Relaxed structures from a DFT study of interstitial Pt in AlN (P63mc)

They can include metastable forms and reference structures, such as a clean host or a free molecule. Learned potentials proposed many of the starting structures, and made any amorphous part.

A periodic cell (Al78N78Pt, charge +2), relaxed in r2SCAN:
157
Lattice="10.8748 2.6908 4.9791 6.2141 5.3816 -9.9581 -1.5535 8.0724 9.9581" pbc="T T T"
Al 7.778 6.333 -7.502
N 4.653 6.328 -5.609
N 7.783 6.364 -5.622
N 10.847 6.268 -5.52
Al 4.522 4.539 -5.208
Al 6.212 7.203 -4.99
Al 12.421 7.186 -4.992
Al 9.332 7.214 -4.941
Al 6.34 3.776 -3.542
N 4.543 4.514 -3.305
N 7.906 4.583 -3.249
N 6.209 7.156 -3.084
N 9.322 7.2 -3.057
N 12.413 7.189 -3.089
N 10.878 9.886 -3.071
N 13.972 9.892 -3.085
N 15.546 7.179 -3.005
N 7.761 9.866 -3.049
Al 2.972 3.564 -2.636
Al 4.652 6.283 -2.488
Al 7.783 6.302 -2.486
Al 10.869 6.281 -2.499
Al 13.94 6.263 -2.542
Al 6.212 8.961 -2.473
Al 9.332 8.986 -2.477
Al 12.427 8.982 -2.5
Al 15.531 9.02 -2.527
Pt 5.197 3.196 -1.694
N 1.576 0.911 -0.574
N 3.258 3.613 -0.633
N 7.755 6.249 -0.59
N 13.909 6.244 -0.646
N 4.67 6.281 -0.576
N 10.846 6.264 -0.597
N 6.213 8.959 -0.569
N 9.324 8.965 -0.58
N 12.431 8.974 -0.596
N 7.763 11.649 -0.563
N 10.887 11.654 -0.575
N 13.986 11.673 -0.582
N 4.672 11.666 -0.545
Al 3.138 1.765 0.032
Al 1.572 4.514 -0.003
Al 10.861 4.474 -0.001
Al 3.112 7.189 0.015
Al 6.227 7.175 0.02
Al 9.307 7.17 0
Al 12.374 7.183 -0.043
Al 4.673 9.869 0.028
Al 7.771 9.851 0.002
Al 10.876 9.862 0.005
Al 13.97 9.89 -0.003
Al 9.329 12.505 0.025
Al 12.439 12.547 0.024
Al 6.228 12.562 0.022
N 6.219 3.53 0.06
Al 7.811 4.489 0.089
Al 4.673 4.628 0.276
N 0.008 1.821 1.89
N 3.138 1.823 1.908
N 1.571 4.481 1.887
N 10.864 4.475 1.907
N 3.111 7.179 1.916
N 6.21 7.17 1.922
N 9.304 7.176 1.902
N 12.362 7.192 1.865
N 7.774 9.852 1.899
N 10.876 9.87 1.905
N 13.985 9.862 1.902
N 9.337 12.548 1.911
N 12.449 12.546 1.925
N 6.234 12.575 1.947
N 15.54 12.552 1.919
N 7.806 4.504 1.982
N 4.669 9.879 1.96
N 4.615 4.543 2.087
Al 6.221 3.565 2.452
Al 9.328 3.578 2.539
Al 1.556 6.278 2.503
Al 7.769 6.288 2.531
Al 10.838 6.272 2.481
Al 3.093 8.965 2.484
Al 6.239 8.96 2.49
Al 9.331 8.965 2.491
Al 12.422 8.982 2.483
Al 7.809 11.635 2.458
Al 4.686 11.675 2.495
Al 10.892 11.657 2.502
Al 13.995 11.654 2.509
Al 3.09 3.597 2.568
Al 4.657 6.332 2.587
Al 9.308 14.319 2.556
Al 12.46 14.318 2.572
N 7.85 11.634 4.341
N 0.001 3.61 4.397
N 3.101 3.608 4.441
N 6.218 3.591 4.386
N 9.337 3.586 4.434
N 1.55 6.277 4.404
N 7.781 6.296 4.421
N 10.917 6.285 4.382
N 3.088 8.961 4.392
N 6.235 8.972 4.402
N 9.339 8.964 4.393
N 12.45 8.971 4.384
N 10.904 11.655 4.399
N 14.003 11.662 4.414
N 4.67 6.319 4.459
N 4.699 11.7 4.503
N 12.452 14.345 4.461
Al 6.433 12.683 4.799
Al 1.51 9.839 4.941
Al 4.656 9.786 4.875
Al 1.548 4.492 5.017
Al 4.677 4.497 4.984
Al 7.76 4.489 4.974
Al 10.886 4.496 4.982
Al 3.092 7.162 5.01
Al 6.237 7.182 5.024
Al 9.342 7.18 4.994
Al 7.799 9.864 4.987
Al 10.887 9.864 4.983
Al 12.445 12.546 4.998
Al 9.37 12.551 4.998
Al 13.994 15.252 5.024
N 1.498 9.829 6.836
N -0.006 7.16 6.9
N 3.102 7.176 6.901
N 6.21 7.224 6.913
N 9.327 7.188 6.887
N 4.677 9.946 6.874
N 7.771 9.884 6.884
N 10.881 9.855 6.88
N 12.425 12.538 6.888
N 9.339 12.553 6.886
Al 1.544 6.269 7.496
Al 4.671 6.286 7.486
Al 7.769 6.298 7.478
Al 10.876 6.299 7.477
Al -0.032 8.945 7.475
Al 3.049 8.933 7.486
Al 6.245 9.001 7.528
Al 9.325 8.976 7.484
Al 10.87 11.642 7.473
Al 7.784 11.674 7.466
N 3.113 8.909 9.412
N 6.207 8.97 9.41
N 9.307 8.975 9.383
N 10.848 11.634 9.366
N 7.745 11.657 9.363
Al 9.319 7.186 9.974
Al 7.763 9.87 9.994
Al 10.862 9.852 9.974
Al 4.683 9.747 10.16
N 7.767 9.862 11.896
N 4.669 9.77 12.021
Al 9.321 8.959 12.477

A periodic cell (Al32N32Pt), relaxed in r2SCAN:
65
Lattice="7.7677 2.6908 -4.9791 -1.5535 8.0724 -4.9791 7.7677 2.6908 4.9791" pbc="T T T"
N 4.659 9.84 -8.063
N 7.743 9.871 -8.089
Al 6.216 8.972 -7.466
N 7.714 6.261 -5.665
N 9.321 9.033 -5.656
N 4.671 6.269 -5.582
N 3.135 8.95 -5.587
N 6.229 8.972 -5.567
N 10.918 11.637 -5.558
Al 9.233 7.249 -5.122
Al 7.778 4.499 -4.988
Al 3.12 7.157 -4.999
Al 6.216 7.181 -4.976
Al 10.87 9.841 -4.973
Al 4.673 9.85 -4.973
Al 7.773 9.874 -4.969
Al 12.458 12.552 -4.976
Al 4.75 4.531 -4.886
N 8.691 7.543 -3.311
Pt 9.72 5.856 -3.207
N 11.06 4.303 -3.065
N 7.63 4.437 -3.1
N 1.551 4.493 -3.12
N 3.102 7.118 -3.114
N 6.037 7.184 -3.083
N 12.655 7.208 -3.093
N 10.873 9.83 -3.08
N 4.691 9.874 -3.073
N 13.972 9.898 -3.093
N 7.723 9.978 -3.082
N 4.67 4.475 -3.039
Al 1.534 6.294 -2.551
Al 6.17 3.533 -2.456
Al 3.107 3.588 -2.541
Al 9.293 3.559 -2.476
Al 4.596 6.239 -2.457
Al 7.536 6.307 -2.453
Al 3.232 8.841 -2.47
Al 6.245 8.965 -2.506
Al 9.257 9.047 -2.5
Al 12.457 8.971 -2.49
Al 10.897 11.629 -2.494
Al 11.59 6.074 -2.174
N 3.128 3.622 -0.666
N 1.571 0.899 -0.589
N 6.226 3.563 -0.575
N 9.338 3.594 -0.598
N 4.655 6.273 -0.57
N 7.738 6.286 -0.579
N 13.99 6.263 -0.63
N 6.228 8.967 -0.609
N 9.33 8.96 -0.612
N 10.999 6.256 -0.447
Al 9.344 7.157 -0.054
Al 3.142 1.802 -0.041
Al 10.901 4.43 0.038
Al 4.669 4.476 -0.004
Al 7.783 4.486 -0.031
Al 6.196 7.191 0.011
Al 7.771 9.866 -0.02
N 7.861 4.524 1.852
N 10.915 4.468 1.913
Al 7.756 6.297 2.425
Al 6.407 3.597 2.456
Al 9.356 3.637 2.5

A periodic cell (Al78N78Pt, charge -2), relaxed in r2SCAN:
157
Lattice="10.8748 2.6908 4.9791 6.2141 5.3816 -9.9581 -1.5535 8.0724 9.9581" pbc="T T T"
Al 7.799 6.318 -7.473
N 4.683 6.269 -5.551
N 7.791 6.275 -5.568
N 10.859 6.27 -5.545
Al 4.666 4.475 -4.975
Al 6.247 7.187 -4.976
Al 12.405 7.178 -4.946
Al 9.321 7.072 -4.779
N 9.318 8.831 -4.511
N 4.658 4.469 -3.063
N 7.769 4.451 -3.111
N 6.229 7.173 -3.08
N 15.529 7.166 -3.056
N 12.423 7.162 -3.035
N 14.01 9.853 -3.048
N 9.318 6.962 -2.856
N 7.631 9.923 -2.872
N 11 9.921 -2.862
Al 6.246 3.534 -2.568
Al 9.312 8.926 -2.626
Al 3.105 3.573 -2.485
Al 4.657 6.303 -2.543
Al 13.98 6.263 -2.47
Al 15.56 8.963 -2.476
Al 7.726 6.208 -2.416
Al 10.906 6.208 -2.405
Al 6.158 8.95 -2.402
Al 12.478 8.95 -2.407
N 6.287 3.52 -0.713
N 4.643 6.317 -0.684
N 1.513 0.873 -0.624
N 13.989 6.263 -0.563
N 9.302 8.957 -0.63
N 4.644 11.644 -0.559
N 13.968 11.655 -0.576
N 3.106 3.576 -0.538
N 7.701 6.235 -0.532
N 10.893 6.258 -0.515
N 6.172 8.938 -0.518
N 12.456 8.938 -0.522
N 7.753 11.689 -0.529
N 10.871 11.683 -0.543
Al 4.804 4.524 -0.227
Al 3.107 1.671 -0.12
Al 9.284 7.172 -0.054
Al 10.849 9.855 -0.06
Al 7.754 4.451 0.036
Al 10.862 4.462 0.004
Al 3.093 7.184 -0.039
Al 12.44 7.153 0.038
Al 4.637 9.852 0.041
Al 7.76 9.852 -0.029
Al 13.998 9.869 -0.003
Al 6.188 12.552 0.031
Al 9.322 12.557 0.032
Al 12.423 12.558 0.02
Al 6.163 7.145 0.073
N 1.297 4.49 1.538
Al 3.101 3.641 1.576
N 4.921 4.493 1.557
N 3.11 1.727 1.732
N 3.103 7.234 1.819
N 0.004 1.787 1.899
N 7.795 4.455 1.932
N 10.856 4.453 1.88
N 9.274 7.178 1.857
N 12.422 7.159 1.941
N 4.651 9.875 1.933
N 7.754 9.861 1.891
N 10.846 9.869 1.855
N 13.982 9.882 1.871
N 15.507 12.548 1.917
N 6.201 12.569 1.926
N 9.314 12.572 1.926
N 12.411 12.556 1.914
N 6.155 7.143 1.954
Al 10.804 6.251 2.4
Al 12.411 9.004 2.413
Al 6.2 3.587 2.495
Al 9.319 3.566 2.515
Al 1.689 6.121 2.503
Al 4.521 6.129 2.518
Al 7.729 6.266 2.494
Al 3.101 8.949 2.49
Al 6.203 8.939 2.49
Al 9.307 8.961 2.467
Al 4.66 11.66 2.507
Al 7.763 11.653 2.483
Al 10.857 11.651 2.489
Al 13.96 11.666 2.493
Al 12.407 14.344 2.512
Al 9.289 14.385 2.501
Pt 3.103 4.433 3.607
N 10.786 6.22 4.258
N 12.419 9.018 4.278
N -0.029 3.592 4.403
N 6.236 3.584 4.428
N 9.323 3.563 4.412
N 7.773 6.271 4.406
N 3.102 8.955 4.397
N 6.246 8.988 4.389
N 9.337 8.958 4.382
N 4.66 11.65 4.404
N 10.873 11.645 4.393
N 7.779 11.655 4.387
N 13.966 11.679 4.377
N 12.407 14.346 4.413
N 1.477 6.342 4.507
N 4.723 6.345 4.522
Al 12.278 7.22 4.729
Al 7.781 4.481 5
Al 10.864 4.486 4.973
Al 3.099 7.146 5.015
Al 6.25 7.207 5.012
Al 9.322 7.163 4.985
Al 1.555 9.842 4.986
Al 4.67 9.835 4.951
Al 10.892 9.849 5.006
Al 7.791 9.867 4.981
Al 6.224 12.55 4.96
Al 9.333 12.543 4.99
Al 12.416 12.548 4.992
Al 13.964 15.234 5.002
Al 1.447 4.496 5.209
Al 4.758 4.495 5.217
N 4.671 9.824 6.838
N -0.047 7.187 6.916
N 3.094 7.156 6.922
N 6.24 7.201 6.919
N 9.293 7.163 6.889
N 10.921 9.825 6.901
N 1.55 9.855 6.904
N 7.791 9.865 6.883
N 9.356 12.511 6.894
N 12.425 12.556 6.893
Al 3.128 8.943 7.442
Al 1.516 6.314 7.533
Al 4.682 6.319 7.522
Al 7.765 6.275 7.486
Al 10.882 6.287 7.451
Al -0.034 8.962 7.455
Al 6.239 8.976 7.479
Al 9.354 8.957 7.476
Al 10.902 11.603 7.482
Al 7.777 11.655 7.468
N 3.141 8.945 9.325
N 6.216 8.964 9.381
N 9.297 8.966 9.385
N 7.761 11.652 9.369
N 10.864 11.668 9.385
Al 9.303 7.172 9.972
Al 4.663 9.859 9.957
Al 7.757 9.861 9.973
Al 10.831 9.885 9.995
N 7.752 9.848 11.877
N 4.655 9.855 11.864
Al 9.302 8.954 12.476

A periodic cell (Al32N32Pt, charge -2), relaxed in r2SCAN:
65
Lattice="7.7677 2.6908 -4.9791 -1.5535 8.0724 -4.9791 7.7677 2.6908 4.9791" pbc="T T T"
N 7.845 9.896 -8.01
N 4.791 10.004 -7.727
Al 3.12 9.04 -7.511
Al 6.303 8.989 -7.423
N 10.308 11.28 -5.902
N 4.702 6.312 -5.592
N 7.825 6.269 -5.551
N 3.127 8.974 -5.577
N 9.308 8.845 -5.542
N 6.29 8.946 -5.529
Al 4.714 9.873 -5.058
Al 4.616 4.538 -4.97
Al 3.165 7.182 -5.029
Al 6.269 7.153 -4.985
Al 10.832 9.756 -4.959
Al 7.837 9.89 -4.982
Al 7.819 4.515 -4.921
Al 9.341 7.129 -4.94
Al 0.101 7.184 -4.927
N 10.865 4.541 -3.162
N 3.161 7.112 -3.178
N 4.689 9.907 -3.173
N 1.576 4.506 -3.071
N 6.271 7.13 -3.112
N 9.34 7.199 -3.053
N 7.815 9.89 -3.102
N 10.894 9.887 -3.063
N 4.708 4.504 -3.043
N 7.833 4.521 -3.024
N 12.432 7.178 -3.029
N 14.027 9.876 -3.038
Al 3.064 8.934 -2.656
Al 6.289 8.942 -2.557
Al 0.049 3.588 -2.451
Al 3.128 3.607 -2.471
Al 4.699 6.313 -2.461
Al 10.878 6.285 -2.469
Al 9.337 8.992 -2.467
Al 12.457 8.986 -2.488
Al 9.401 3.617 -2.404
Al 1.626 6.304 -2.445
Al 7.812 6.302 -2.437
Al 6.296 3.732 -2.305
Pt 4.623 8.728 -0.742
N 6.652 8.781 -0.694
N 3.126 3.581 -0.576
N 4.688 6.125 -0.565
N 10.835 6.335 -0.606
N 14.019 6.502 -0.566
N 9.401 8.988 -0.591
N 1.553 0.879 -0.547
N 6.251 3.631 -0.474
N 9.318 3.616 -0.526
N 7.811 6.223 -0.545
Al 3.114 1.793 -0.053
Al 6.271 7.106 0.045
Al 9.318 7.201 0.012
Al 4.668 4.418 0.075
Al 7.818 4.476 0.087
Al 11.038 4.524 0.096
Al 13.521 5.079 0.524
N 7.77 4.493 1.96
N 10.788 4.498 2.034
Al 6.227 3.579 2.538
Al 9.292 3.571 2.541

A periodic cell (Al32N32Pt, charge -1, atomic moments summing to 0.6 μB), relaxed in r2SCAN:
65
Lattice="7.7677 2.6908 -4.9791 -1.5535 8.0724 -4.9791 7.7677 2.6908 4.9791" pbc="T T T"
N 4.859 9.979 -8.441
N 7.732 9.897 -8.092
Al 6.144 9.001 -7.514
Pt 2.599 9.201 -6.613
N 9.173 8.969 -5.667
N 4.601 6.31 -5.579
N 7.709 6.324 -5.596
N 6.155 9.021 -5.587
N 10.888 11.662 -5.526
Al 10.843 9.698 -5.369
Al 12.563 12.682 -5.343
Al 7.664 4.552 -4.965
Al -0.02 7.221 -4.998
Al 6.157 7.219 -5.037
Al 9.222 7.252 -4.965
Al 7.719 9.911 -5.008
Al 3.083 7.196 -4.903
Al 4.654 9.905 -4.877
N 3.069 9.02 -4.638
Al 11.201 11.462 -3.604
N 10.89 9.616 -3.496
N 6.191 7.2 -3.154
N 1.506 4.499 -3.119
N 4.619 4.46 -3.116
N 7.675 4.532 -3.077
N 9.243 7.249 -3.077
N 12.397 7.202 -3.108
N 7.773 9.925 -3.121
N 13.956 9.89 -3.116
N 10.713 4.589 -2.915
N 3.082 7.087 -2.902
N 4.739 9.948 -2.894
Al 3.063 9.006 -2.71
Al 6.146 3.524 -2.545
Al 3.061 3.592 -2.489
Al 9.204 3.605 -2.495
Al 4.702 6.238 -2.548
Al 1.455 6.261 -2.538
Al 7.729 6.313 -2.502
Al 10.81 6.388 -2.492
Al 6.28 8.968 -2.538
Al 12.371 9.03 -2.531
Al 9.357 9.087 -2.543
N 4.746 6.239 -0.697
N 13.919 6.417 -0.676
N 6.295 8.934 -0.686
N 1.412 0.95 -0.553
N 6.174 3.572 -0.608
N 9.236 3.599 -0.627
N 3.005 3.701 -0.55
N 7.755 6.294 -0.615
N 10.832 6.358 -0.625
N 9.319 9.02 -0.602
Al 10.778 4.548 -0.167
Al 4.624 4.499 -0.016
Al 7.72 4.511 -0.029
Al 6.215 7.184 -0.037
Al 9.283 7.216 -0.027
Al 12.374 7.206 -0.023
Al 2.925 1.919 0.171
N 10.72 4.584 1.701
N 7.737 4.533 1.86
Al 9.301 3.638 2.484
Al 6.191 3.695 2.453
Al 7.739 6.306 2.463

A periodic cell (Al32N32Pt, charge -1, atomic moments summing to 0.4 μB), relaxed in r2SCAN:
65
Lattice="7.7677 2.6908 -4.9791 -1.5535 8.0724 -4.9791 7.7677 2.6908 4.9791" pbc="T T T"
Al 6.35 8.901 -8.515
N 4.598 9.921 -8.288
Pt 5.573 9.386 -6.485
N 7.719 6.32 -5.582
N 2.973 8.932 -5.571
N 9.277 9.02 -5.583
N 10.815 11.644 -5.568
N 4.69 6.32 -5.546
Al 12.37 12.61 -5.226
Al 4.652 4.517 -4.985
Al 7.769 4.522 -4.983
Al 3.125 7.191 -4.972
Al 9.267 7.226 -5.01
Al 10.86 9.873 -4.983
Al 6.209 7.144 -4.829
Al 7.807 9.915 -4.831
N 6.259 8.961 -4.689
N 0.133 7.215 -3.326
N 1.545 4.508 -3.091
N 4.642 4.483 -3.1
N 7.772 4.475 -3.103
N 3.114 7.192 -3.077
N 9.324 7.192 -3.115
N 10.904 9.895 -3.102
N 10.789 4.492 -3.004
N 12.393 7.269 -3.007
N 6.219 7.068 -2.885
N 7.88 9.941 -2.887
N 4.582 9.93 -2.807
Al 6.226 8.981 -2.727
Al 9.264 3.512 -2.488
Al 3.095 3.614 -2.498
Al 6.218 3.604 -2.507
Al 4.611 6.237 -2.464
Al 7.833 6.235 -2.487
Al 1.539 6.303 -2.522
Al 10.877 6.294 -2.479
Al 3.015 8.971 -2.452
Al 9.408 8.962 -2.488
Al 12.479 9.076 -2.489
Al 10.88 11.676 -2.507
N 1.559 1.019 -0.604
N 9.316 3.573 -0.564
N 3.012 3.658 -0.632
N 6.192 3.752 -0.589
N 4.574 6.239 -0.605
N 7.864 6.247 -0.628
N 10.887 6.289 -0.585
N 13.981 6.366 -0.592
N 9.414 8.93 -0.629
N 6.262 8.96 -0.515
Al 7.92 9.969 -0.25
Al 6.217 7.021 -0.247
Al 7.778 4.49 0.008
Al 10.859 4.504 -0.004
Al 9.346 7.181 -0.001
Al 3.119 1.903 0.07
Al 4.583 4.447 0.068
Al 5.782 2.058 0.293
N 6.26 7.06 1.656
N 7.776 4.497 1.903
N 10.884 4.529 1.881
Al 6.184 3.694 2.525
Al 9.351 3.677 2.516
Al 7.756 6.304 2.46

A periodic cell (Al78N78Pt, charge -1, atomic moments summing to 0.4 μB), relaxed in r2SCAN:
157
Lattice="10.8748 2.6908 4.9791 6.2141 5.3816 -9.9581 -1.5535 8.0724 9.9581" pbc="T T T"
Al 7.769 6.273 -7.462
N 4.675 6.28 -5.558
N 7.757 6.274 -5.563
N 10.849 6.288 -5.545
Al 4.664 4.488 -4.99
Al 7.766 4.481 -4.97
Al 9.292 7.195 -4.951
Al 12.404 7.177 -4.948
Al 6.221 7.109 -4.837
N 6.326 8.912 -4.706
N 4.654 4.482 -3.095
N 7.782 4.471 -3.064
N 15.52 7.196 -3.054
N 10.906 9.875 -3.052
N 13.994 9.863 -3.091
N 9.318 7.181 -3.043
N 12.416 7.176 -3.049
N 6.213 7.049 -2.932
N 7.891 9.934 -2.932
Al 6.218 8.976 -2.703
Al 3.132 3.565 -2.538
Al 6.212 3.597 -2.495
Al 10.867 6.271 -2.461
Al 13.977 6.288 -2.472
Al 12.449 8.973 -2.464
Al 15.572 9.018 -2.484
Al 4.636 6.256 -2.44
Al 7.784 6.253 -2.423
Al 9.366 8.974 -2.418
N 1.602 0.862 -0.654
N 3.161 3.563 -0.658
N 6.203 3.611 -0.593
N 10.875 6.259 -0.553
N 13.977 6.282 -0.574
N 6.214 8.979 -0.642
N 12.431 8.951 -0.561
N 13.827 11.603 -0.588
N 7.771 11.684 -0.55
N 10.856 11.689 -0.567
N 4.623 6.273 -0.55
N 7.786 6.28 -0.531
N 9.352 8.957 -0.527
N 4.651 11.705 -0.524
Al 1.7 4.565 -0.166
Al 3.108 1.791 -0.013
Al 4.669 4.488 0.015
Al 7.754 4.485 0.012
Al 10.861 4.456 0.017
Al 3.09 7.187 0.038
Al 6.201 7.206 -0.047
Al 9.335 7.171 0.041
Al 12.424 7.167 0.015
Al 4.671 9.867 -0.04
Al 7.753 9.863 -0.045
Al 10.893 9.899 0.009
Al 13.987 9.868 0.014
Al 6.228 12.553 0.031
Al 9.318 12.573 0.024
N 0.047 1.659 1.698
N 1.692 4.513 1.694
N 3.099 1.799 1.892
N 4.67 4.481 1.909
N 7.739 4.488 1.9
N 10.872 4.481 1.944
N 3.082 7.166 1.924
N 6.194 7.186 1.873
N 12.42 7.173 1.937
N 4.654 9.872 1.885
N 7.758 9.871 1.876
N 10.867 9.888 1.9
N 13.986 9.881 1.916
N 6.219 12.556 1.919
N 9.3 12.57 1.922
N 9.33 7.166 1.956
N 12.362 12.555 1.984
N 15.44 12.612 2.103
Al 9.311 8.996 2.449
Al 3.114 3.592 2.491
Al 6.203 3.584 2.509
Al 9.276 3.598 2.476
Al 1.527 6.223 2.502
Al 4.65 6.282 2.483
Al 7.726 6.278 2.451
Al 10.88 6.268 2.511
Al 3.103 8.968 2.476
Al 6.205 8.976 2.463
Al 12.422 9.005 2.454
Al 4.652 11.665 2.478
Al 7.758 11.656 2.492
Al 10.832 11.668 2.528
Al 9.306 14.357 2.511
Al 12.409 14.352 2.529
Al 13.921 11.665 2.578
N 7.726 6.27 4.339
N 9.31 9.003 4.338
N 12.42 9.023 4.335
N 3.113 3.604 4.393
N 6.204 3.583 4.406
N 9.266 3.574 4.355
N 1.569 6.273 4.408
N 4.659 6.279 4.387
N 3.112 8.975 4.374
N 6.213 8.974 4.373
N 4.661 11.665 4.381
N 7.76 11.661 4.394
N 10.841 11.668 4.426
N 12.401 14.353 4.43
N 10.903 6.257 4.495
N 13.946 11.66 4.459
Al 10.879 4.31 4.819
Al 9.23 7.224 4.841
Al 4.664 4.493 5.001
Al 7.749 4.49 4.979
Al 3.113 7.187 4.979
Al 6.196 7.184 4.976
Al 1.561 9.863 4.958
Al 4.657 9.874 4.961
Al 7.757 9.875 4.98
Al 10.861 9.875 4.977
Al 9.295 12.564 5.01
Al 12.398 12.561 5.015
Al 13.949 15.25 5.011
Al 1.624 4.519 5.126
Al 11.011 6.196 6.514
N 9.251 7.211 6.689
N 1.562 9.857 6.848
N -0.003 7.155 6.892
N 3.121 7.203 6.881
N 6.214 7.185 6.866
N 4.652 9.886 6.851
N 7.766 9.862 6.873
N 10.881 9.857 6.866
N 9.31 12.548 6.912
N 12.41 12.563 6.91
Al 0.03 8.946 7.425
Al 1.579 6.313 7.522
Al 4.669 6.298 7.495
Al 7.762 6.266 7.483
Al 3.119 8.983 7.466
Al 6.196 8.981 7.457
Al 9.332 8.975 7.484
Al 7.762 11.637 7.509
Al 10.868 11.645 7.488
Pt 10.219 6.696 8.507
N 6.113 9.023 9.326
N 3.093 8.979 9.368
N 9.289 9.122 9.376
N 7.74 11.655 9.41
N 10.879 11.661 9.391
Al 6.203 7.256 10.025
Al 7.688 9.819 10.019
Al 4.62 9.895 9.961
Al 10.875 9.854 9.971
Al 8.826 7.45 10.252
N 4.642 9.871 11.87
N 7.731 9.901 11.925
Al 9.292 9.02 12.531

A periodic cell (Al32N32Pt), relaxed in r2SCAN:
65
Lattice="7.7677 2.6908 -4.9791 -1.5535 8.0724 -4.9791 7.7677 2.6908 4.9791" pbc="T T T"
N 7.829 9.886 -8.015
N 4.786 9.909 -7.834
Al 6.322 8.941 -7.426
Pt 10.457 12.216 -6.513
N 4.776 6.202 -5.574
N 6.33 8.91 -5.566
N 7.805 6.266 -5.518
N 3.161 8.923 -5.475
N 9.371 8.993 -5.518
Al 3.136 6.977 -5.216
Al 4.821 9.922 -5.192
Al 4.68 4.446 -4.919
Al 7.781 4.488 -4.916
Al 6.26 7.149 -4.93
Al 0.002 7.177 -4.927
Al 9.333 7.187 -4.933
Al 7.805 9.869 -4.927
Al 10.9 9.806 -4.804
Al 12.507 12.578 -4.789
N 10.918 11.636 -4.678
Al 3.275 8.806 -3.553
N 3.164 6.992 -3.303
N 4.812 9.862 -3.291
N 10.858 4.516 -3.242
N 12.445 7.146 -3.052
N 14.006 9.862 -3.066
N 1.528 4.51 -3.004
N 4.691 4.465 -3.032
N 7.817 4.495 -3.025
N 6.238 7.159 -3.033
N 9.331 7.154 -3.039
N 7.787 9.859 -3.039
N 10.898 9.754 -2.865
Al 10.906 11.652 -2.67
Al 1.62 6.322 -2.461
Al 4.673 6.269 -2.478
Al 12.511 8.91 -2.456
Al 6.222 8.958 -2.474
Al 0.005 3.574 -2.43
Al 6.262 3.643 -2.436
Al 9.38 3.597 -2.424
Al 3.1 3.664 -2.426
Al 7.791 6.27 -2.433
Al 10.894 6.275 -2.435
Al 9.288 8.92 -2.444
N 3.117 3.647 -0.562
N 6.206 3.655 -0.574
N 4.649 6.294 -0.562
N 9.249 8.934 -0.584
N 6.207 8.983 -0.553
N 1.522 0.871 -0.542
N 9.246 3.598 -0.477
N 7.751 6.283 -0.537
N 10.819 6.336 -0.454
N 14.012 6.251 -0.517
Al 3.065 1.835 -0.165
Al 4.663 4.497 0.041
Al 6.203 7.188 0.022
Al 7.718 4.51 0.087
Al 9.265 7.197 0.088
Al 10.692 4.546 0.309
N 7.721 4.474 1.977
N 10.787 4.528 2.175
Al 6.178 3.484 2.53
Al 9.244 3.556 2.574

A periodic cell (Al32N32Pt, charge +4), relaxed in HSE06:
65
Lattice="7.7677 2.6908 -4.9791 -1.5535 8.0724 -4.9791 7.7677 2.6908 4.9791" pbc="T T T"
N 4.711 9.856 -8.074
N 7.808 9.838 -8.007
Al 3.159 8.998 -7.465
Al 6.237 8.989 -7.423
N 3.101 8.934 -5.576
N 10.898 11.653 -5.595
N 4.656 6.249 -5.517
N 6.206 9.005 -5.525
N 9.358 9 -5.511
N 7.789 6.23 -5.362
Al 7.785 4.283 -5.083
Al 6.16 7.225 -5.086
Al 9.423 7.216 -5.086
Al 3.142 7.173 -4.955
Al 4.616 9.903 -5.03
Al 7.777 9.857 -4.995
Al 10.941 9.894 -5.014
Al 12.402 12.536 -4.978
Al 4.69 4.446 -4.948
Al 0.038 7.208 -4.877
Al 7.79 6.096 -3.382
N 7.794 4.34 -3.17
N 4.698 4.469 -3.062
N 10.837 4.485 -3.061
N 3.129 7.159 -3.074
N 6.249 7.199 -3.058
N 9.317 7.2 -3.051
N 12.391 7.199 -3.055
N 4.529 9.935 -3.147
N 11.03 9.936 -3.123
N 7.778 9.751 -3.023
N 1.609 4.466 -2.903
N 14.019 9.853 -2.906
Al 5.995 9.101 -2.644
Al 9.562 9.097 -2.649
Al 6.237 3.573 -2.486
Al 3.053 8.967 -2.499
Al 3.184 3.541 -2.436
Al 0.044 3.554 -2.424
Al 9.337 3.565 -2.445
Al 4.67 6.233 -2.444
Al 10.896 6.243 -2.421
Al 1.595 6.285 -2.43
Al 12.459 8.948 -2.427
Pt 7.783 7.894 -1.76
N 1.609 0.837 -0.611
N 6.235 3.614 -0.597
N 13.977 6.215 -0.635
N 4.696 6.266 -0.564
N 6.299 8.877 -0.621
N 9.284 8.863 -0.627
N 3.152 3.56 -0.545
N 9.33 3.578 -0.542
N 10.897 6.256 -0.537
N 7.794 6.38 -0.352
Al 3.123 1.776 0.027
Al 4.683 4.477 0.028
Al 7.782 4.485 -0.006
Al 10.903 4.458 0.02
Al 6.15 7.109 0.213
Al 9.443 7.102 0.218
N 7.786 4.472 1.931
N 10.904 4.451 1.912
Al 6.171 3.621 2.464
Al 9.361 3.579 2.498
